Relaxed structures: NbW3Al2N6

The amount of C in NbW3Al2N6 was varied, by putting it in place of one N atom (site 3 of 4) in cells of 36 and 12 atoms. In each cell the atoms and the lattice relaxed.

NbW3Al2N6 (R3), relaxed in PBEsol:
{"group": "R3", "cell": {"a": 5.209, "c": 17.491}, "sites": [["Al", "3a", 0, 0, 0.2159], ["Al", "3a", 0, 0, 0.8812], ["N", "3a", 0, 0, 0.321], ["N", "3a", 0, 0, 0.645], ["N", "3a", 0, 0, 0.9862], ["N", "9b", 0.0326, 0.6981, 0.8376], ["Nb", "3a", 0, 0, 0.5278], ["W", "9b", 0.0007, 0.6724, 0.72]]}

NbW3Al2N6 (R3), relaxed in r2SCAN+SOC:
{"group": "R3", "cell": {"a": 5.227, "c": 17.527}, "sites": [["Al", "3a", 0, 0, 0.119], ["Al", "3a", 0, 0, 0.7844], ["N", "3a", 0, 0, 0.0145], ["N", "3a", 0, 0, 0.3556], ["N", "3a", 0, 0, 0.6798], ["N", "9b", 0.0011, 0.635, 0.4944], ["Nb", "3a", 0, 0, 0.4731], ["W", "9b", 0.006, 0.6674, 0.9468]]}

NbW3Al2N6 (R3), relaxed in HSE06:
{"group": "R3", "cell": {"a": 5.197, "c": 17.539}, "sites": [["Al", "3a", 0, 0, 0.215], ["Al", "3a", 0, 0, 0.88], ["N", "3a", 0, 0, 0.3197], ["N", "3a", 0, 0, 0.6457], ["N", "3a", 0, 0, 0.9844], ["N", "9b", 0.0283, 0.6938, 0.8386], ["Nb", "3a", 0, 0, 0.5303], ["W", "9b", 0.001, 0.6646, 0.3864]]}

C substituting for N (site 3 of 4) in NbW3Al2N6 (R3), 5.56% C, relaxed in r2SCAN (doubtful: the cells may differ in a second way, such as a distortion that only some of them made, so their differences needn't come from the stated change):
36
Lattice="0.0072 -3.1155 5.7289 -0.0626 6.1634 5.6934 -7.9515 4.6996 0.0047" pbc="T T T"
N -2.638 1.556 0.213
N -7.893 4.683 0.309
N -5.099 3.154 0.402
Al -2.659 1.543 2.037
Al -0.016 -0.001 2.124
Nb -5.32 3.099 2.51
N -2.011 3.115 2.739
N -4.36 4.829 2.736
N -1.707 0.172 2.807
N -4.332 1.367 2.761
N -7.239 3.15 2.755
N -7.014 6.102 2.822
W -1.609 -0.152 4.825
W -4.567 1.572 4.801
W -7.18 3.114 4.843
W -1.885 3.189 4.83
W -4.317 4.551 4.785
W -7.227 6.292 4.87
W -4.565 7.842 4.854
N -2.641 1.527 5.743
C -5.287 6.118 5.651
N -5.306 3.08 5.937
N -0.078 3.111 5.928
N -2.569 4.632 6.094
N -7.904 4.675 6.139
Al -2.7 1.513 7.642
Al -5.35 6.161 7.656
Al -5.356 3.084 7.765
Al -0.072 3.077 7.773
Nb -2.752 4.612 8.249
Nb -0.03 -0.008 8.255
N -1.765 2.903 8.407
N -7.013 6.389 8.41
N -4.703 4.638 8.489
W -1.73 3.114 10.49
W -7.062 6.26 10.51

C substituting for N (site 3 of 4) in NbW3Al2N6 (R3), 5.56% C, relaxed in r2SCAN+SOC (doubtful: the cells may differ in a second way, such as a distortion that only some of them made, so their differences needn't come from the stated change):
36
Lattice="0.0004 -3.1092 5.7333 -0.0597 6.1559 5.7005 -7.9446 4.6844 0.011" pbc="T T T"
N -2.636 1.552 0.217
N -7.893 4.673 0.316
N -5.102 3.144 0.409
Al -2.66 1.54 2.041
Al -0.019 0.002 2.124
Nb -5.318 3.093 2.515
N -2.006 3.108 2.744
N -4.354 4.818 2.746
N -1.71 0.169 2.809
N -4.332 1.363 2.768
N -7.237 3.138 2.763
N -7.006 6.084 2.83
W -1.616 -0.153 4.83
W -4.563 1.562 4.81
W -1.874 3.183 4.833
W -4.313 4.541 4.797
W -7.177 3.105 4.851
W -7.219 6.267 4.88
W -4.554 7.831 4.863
C -5.283 6.111 5.663
N -2.642 1.525 5.753
N -5.304 3.073 5.948
N -0.076 3.105 5.937
N -2.566 4.622 6.104
N -7.902 4.665 6.153
Al -2.703 1.512 7.651
Al -5.348 6.152 7.668
Al -5.356 3.077 7.776
Al -0.075 3.074 7.781
Nb -2.751 4.606 8.248
Nb -0.033 -0.005 8.258
N -1.766 2.9 8.417
N -7.01 6.373 8.428
N -4.7 4.629 8.502
W -1.737 3.1 10.502
W -7.067 6.246 10.529

C substituting for N (site 3 of 4) in NbW3Al2N6 (R3), 5.56% C, relaxed in HSE06 (doubtful: the cells may differ in a second way, such as a distortion that only some of them made, so their differences needn't come from the stated change):
36
Lattice="0.0081 -3.102 5.7098 -0.0861 6.1579 5.6859 -7.918 4.7113 0.0207" pbc="T T T"
N -2.616 1.553 0.216
N -7.854 4.684 0.329
N -5.059 3.149 0.408
Al -2.649 1.552 2.034
Al -0.021 0.006 2.124
Nb -5.303 3.113 2.505
N -2.004 3.124 2.74
N -4.356 4.83 2.736
N -1.709 0.174 2.806
N -4.32 1.395 2.762
N -7.199 3.171 2.76
N -6.999 6.126 2.839
W -1.595 -0.134 4.818
W -4.556 1.598 4.792
W -7.151 3.124 4.843
W -1.89 3.187 4.826
W -4.316 4.574 4.781
W -7.23 6.307 4.866
W -4.565 7.841 4.851
C -5.272 6.125 5.647
N -2.628 1.537 5.72
N -5.29 3.094 5.922
N -0.092 3.11 5.921
N -2.597 4.602 6.077
N -7.878 4.649 6.15
Al -2.698 1.53 7.622
Al -5.347 6.178 7.648
Al -5.348 3.105 7.747
Al -0.092 3.081 7.762
Nb -0.038 0.011 8.231
Nb -2.761 4.619 8.257
N -1.778 2.92 8.399
N -7.004 6.403 8.411
N -4.698 4.656 8.475
W -1.735 3.148 10.466
W -7.047 6.286 10.514

C substituting for N (site 3 of 4) in NbW3Al2N6 (R3), 16.7% C, relaxed in r2SCAN:
12
Lattice="-5.3345 0 0 -2.6672 4.6198 0 2.6672 -1.5399 -5.7191" pbc="T T T"
N 0 0 -5.482
N -2.667 1.54 -5.288
Al 0 0 -3.655
Al -5.334 3.08 -3.742
Nb -2.667 1.54 -3.2
N -1.687 -0.172 -2.948
N -4.64 1.547 -2.948
N -1.675 3.245 -2.948
W -1.878 -0.057 -0.883
W -4.445 1.655 -0.883
W -1.678 3.022 -0.883
C 0 0 -0.026

C substituting for N (site 3 of 4) in NbW3Al2N6 (R3), 16.7% C, relaxed in PBEsol:
12
Lattice="-5.3186 0 0 -2.6593 4.6061 0 2.6593 -1.5353 -5.7023" pbc="T T T"
N 0 0 -5.481
N -2.659 1.535 -5.285
Al -5.319 3.071 -3.735
Al 0 0 -3.648
Nb -2.659 1.535 -3.201
N -1.682 -0.17 -2.923
N -4.625 1.542 -2.923
N -1.671 3.234 -2.923
W -1.872 -0.054 -0.881
W -4.43 1.648 -0.881
W -1.677 3.012 -0.881
C 0 0 -0.028

C substituting for N (site 3 of 4) in NbW3Al2N6 (R3), 16.7% C, relaxed in r2SCAN+SOC:
12
Lattice="-5.3351 0 0 -2.6676 4.6204 0 2.6676 -1.5401 -5.7176" pbc="T T T"
N 0 0 -5.479
N -2.668 1.54 -5.288
Al 0 0 -3.653
Al -5.335 3.08 -3.742
Nb -2.668 1.54 -3.199
N -1.687 -0.172 -2.948
N -4.64 1.547 -2.948
N -1.675 3.245 -2.948
W -1.879 -0.056 -0.882
W -4.444 1.656 -0.882
W -1.679 3.021 -0.882
C 0 0 -0.026

C substituting for N (site 3 of 4) in NbW3Al2N6 (R3), 16.7% C, relaxed in HSE06:
12
Lattice="-5.3064 0 0 -2.6532 4.5955 0 2.6532 -1.5318 -5.7164" pbc="T T T"
N 0 0 -5.475
N -2.653 1.532 -5.281
Al 0 0 -3.655
Al -5.306 3.064 -3.741
Nb -2.653 1.532 -3.216
N -1.683 -0.162 -2.942
N -4.605 1.538 -2.942
N -1.672 3.219 -2.942
W -1.868 -0.054 -0.883
W -4.419 1.645 -0.883
W -1.672 3.005 -0.883
C 0 0 -0.024
